Relaxed structures: YInN2

In YInN2, one N atom in 14 was replaced by C, O or S. All runs used one cell of 28 atoms, in which the atoms and the lattice relaxed.

C substituting for N in YInN2 (R-3m), 1 in 14, spin-polarized, relaxed in PBEsol (VASP):
{"group": "R3", "cell": {"a": 9.056, "c": 15.933}, "sites": [["C", "3a", 0, 0, 0.4718], ["In", "3a", 0, 0, 0.2144], ["In", "9b", 0.047, 0.8102, 0.8803], ["In", "9b", 0.1409, 0.4256, 0.2129], ["N", "3a", 0, 0, 0.9635], ["N", "9b", 0.0449, 0.8099, 0.1311], ["N", "9b", 0.0483, 0.807, 0.6321], ["N", "9b", 0.1425, 0.4296, 0.964], ["N", "9b", 0.1439, 0.4316, 0.4639], ["Y", "3a", 0, 0, 0.7127], ["Y", "9b", 0.0478, 0.8065, 0.3808], ["Y", "9b", 0.1426, 0.429, 0.7142]]}

O substituting for N in YInN2 (R-3m), 1 in 14, relaxed in PBEsol (VASP):
{"group": "R3", "cell": {"a": 9.013, "c": 16.102}, "sites": [["In", "3a", 0, 0, 0.2145], ["In", "9b", 0.045, 0.8082, 0.8809], ["In", "9b", 0.1352, 0.4198, 0.2174], ["N", "3a", 0, 0, 0.9637], ["N", "9b", 0.0466, 0.8108, 0.629], ["N", "9b", 0.0496, 0.8091, 0.1318], ["N", "9b", 0.142, 0.4266, 0.4648], ["N", "9b", 0.1444, 0.4289, 0.9647], ["O", "3a", 0, 0, 0.4564], ["Y", "3a", 0, 0, 0.7145], ["Y", "9b", 0.0476, 0.8076, 0.3802], ["Y", "9b", 0.1426, 0.4296, 0.7149]]}

S substituting for N in YInN2 (R-3m), 1 in 14, relaxed in PBEsol (VASP):
{"group": "R3", "cell": {"a": 9.09, "c": 16.306}, "sites": [["In", "3a", 0, 0, 0.7859], ["In", "9b", 0.0468, 0.2614, 0.4481], ["In", "9b", 0.1394, 0.7048, 0.7877], ["N", "3a", 0, 0, 0.0369], ["N", "9b", 0.046, 0.2369, 0.2029], ["N", "9b", 0.051, 0.2364, 0.7019], ["N", "9b", 0.1423, 0.7139, 0.5342], ["N", "9b", 0.1465, 0.7212, 0.0358], ["S", "3a", 0, 0, 0.5279], ["Y", "3a", 0, 0, 0.2882], ["Y", "9b", 0.0438, 0.2354, 0.9506], ["Y", "9b", 0.1292, 0.715, 0.2924]]}
